Relaxed structures: InAlN2

Biaxial strain was applied to InAlN2 in the (0001) plane. Positive strain is tensile. Indices refer to the conventional cell of the ordered crystal (R3m). The atoms and the rest of the lattice relaxed, so that the only stress is the imposed one.

InAlN2 (R3m), -3% biaxial strain in the (0001) plane, relaxed in PBEsol (Quantum ESPRESSO):
{"group": "R3m", "cell": {"a": 3.202, "c": 16.665}, "sites": [["Al", "3a", 0, 0, 0.5014], ["In", "3a", 0, 0, 0.0031], ["N", "3a", 0, 0, 0.1329], ["N", "3a", 0, 0, 0.6126]]}

InAlN2 (R3m), -1.5% biaxial strain in the (0001) plane, relaxed in PBEsol (Quantum ESPRESSO):
{"group": "R3m", "cell": {"a": 3.251, "c": 16.536}, "sites": [["Al", "3a", 0, 0, 0.499], ["In", "3a", 0, 0, 0.9978], ["N", "3a", 0, 0, 0.3866], ["N", "3a", 0, 0, 0.8666]]}

InAlN2 (R3m), +1.5% biaxial strain in the (0001) plane, relaxed in PBEsol (Quantum ESPRESSO):
{"group": "R3m", "cell": {"a": 3.35, "c": 16.284}, "sites": [["Al", "3a", 0, 0, 0.5005], ["In", "3a", 0, 0, 0.0003], ["N", "3a", 0, 0, 0.1342], ["N", "3a", 0, 0, 0.6151]]}

InAlN2 (R3m), +3% biaxial strain in the (0001) plane, relaxed in PBEsol (Quantum ESPRESSO):
{"group": "R3m", "cell": {"a": 3.4, "c": 16.162}, "sites": [["Al", "3a", 0, 0, 0.5002], ["In", "3a", 0, 0, 0.9994], ["N", "3a", 0, 0, 0.1345], ["N", "3a", 0, 0, 0.6159]]}

InAlN2 (R3m), +3% biaxial strain in the (0001) plane, other dimensions held, relaxed in PBEsol (Quantum ESPRESSO):
{"group": "R3m", "cell": {"a": 3.4, "c": 16.409}, "sites": [["Al", "3a", 0, 0, 0.5007], ["In", "3a", 0, 0, 0.9998], ["N", "3a", 0, 0, 0.1341], ["N", "3a", 0, 0, 0.6154]]}
